In5Sb4Bi (Cm)

The starting structure is that of InSb (F-43m), with 1/5 of the Sb replaced by Bi in one ordered arrangement.

Method
We optimised the atoms and lattice with plane-wave PBEsol in VASP, keeping the symmetry. For comparison we relaxed it with the machine-learned potential PET-OMat-S.

Computing times, on virtual CPUs of a shared server
Method | k-points | One run
PBEsol (VASP) | 6×6×1 | 3.3 min on 1 CPU
r2SCAN+rVV10 (VASP) | 6×6×1 | 39 min on 2 CPUs
PET-OMat-S | n/a | under 1 s on 1 CPU
One run is the wall time to compute the 10-atom cell from scratch, at fixed geometry with those k-points, plus any analysis of its bands, orbitals and charges, which differs between methods.

The relaxed crystal lies within 0.1 Å of the higher symmetry R3m. In a test of crystals so near a higher symmetry, about one in twenty had stopped over 1 meV per atom short of its minimum.

Structure
The crystal is monoclinic (Cm). Its primitive cell in POSCAR format:
In5Sb4Bi
1.0
-0.0013 -2.3261 4.0151
-0.0013 2.3261 4.0151
-18.9219 0 -2.6709
In Sb Bi
5 4 1
Direct
0.0001 0.0001 0
0.4 0.4 0.1979
0.799 0.799 0.3959
0.2019 0.2019 0.6042
0.6004 0.6004 0.8021
0.0501 0.0501 0.1492
0.449 0.449 0.3473
0.2503 0.2503 0.7531
0.65 0.65 0.9513
0.8492 0.8492 0.549

Properties
Property | Method and value
Formation energy (eV/atom) | PBEsol gives −0.041, PET-OMat-S gives −0.082
Volume per atom (Å³) | PBEsol gives 35.35, PET-OMat-S gives 37.26
Bulk modulus (GPa) | PET-OMat-S gives 33

It has no band gap in PBEsol.

Stability
At 0 K, PET-OMat-S finds a vibration that is very soft or unstable.